Computed properties of MgCu2SiS4 (I-42m)

The starting structure is a calculated one from the Open Quantum Materials Database.

The geometry is from r2SCAN (our DFT code, 500 eV cutoff) under symmetry constraints. Single-point runs followed with the hybrid HSE06 (our DFT code). Values from PBEsol (our DFT code) follow a separate relaxation.

Computing times, on virtual CPUs of a shared AMD EPYC server
Method | k-points | One run
r2SCAN (our DFT code) | 6×6×6 | 53 s on 1 CPU
PBEsol (our DFT code) | 6×6×6 | 25 s on 1 CPU
r2SCAN+D3(BJ) (our DFT code) | 6×6×6 | 24 s on 1 CPU
mBEEF (VASP) | 6×6×6 | not given
ωB97X (VASP) | 4×4×4 | not given
HSE06 (our DFT code) | 4×4×4 | 65 s on 1 CPU
One run is the wall time to compute the 8-atom cell from scratch, at fixed geometry with those k-points, plus any analysis of its bands, orbitals and charges, which differs between methods.

The formation energy's elemental references include the S8 molecule.

Property | r2SCAN | HSE06 | PBEsol
Band gap (eV) | 2.12 | 2.98 | 1.64
Formation energy (eV/atom) | −0.866 | n/a | −0.753
Volume per atom (Å³) | 18.58 | n/a | 18.25
Mean static permittivity | 8.2 | n/a | 9.1
Bulk modulus (GPa) | n/a | n/a | 84
Harmonic-mean electron mass (m_e) | 0.277 | n/a | 0.233

In r2SCAN the gap is direct; the valence edge is mainly Cu d and S p. ωB97X typically makes a semiconductor's gap 4.2 eV too wide. The hybrid ωB97X in the program VASP disagrees on the band gap, giving 7.78 eV.

A sample of this composition has been made, with a cell that fits Pmn21 (Liu et al., 2013).

At 0 K, r2SCAN finds no imaginary vibration at the zone centre.

data_MgCu2SiS4
_symmetry_space_group_name_H-M 'I-42m'
_symmetry_Int_Tables_number 121
_cell_length_a 5.391
_cell_length_b 5.391
_cell_length_c 10.227
_cell_angle_alpha 90
_cell_angle_beta 90
_cell_angle_gamma 90
loop_
_atom_site_label
_atom_site_fract_x
_atom_site_fract_y
_atom_site_fract_z
Mg1 0 0 0
Si1 0 0 0.5
S1 0.2751 0.2751 0.1258
Cu1 0 0.5 0.25

Mg has 4 S at 2.46 Å; Cu has 4 S at 2.30 Å; Si has 4 S at 2.14 Å.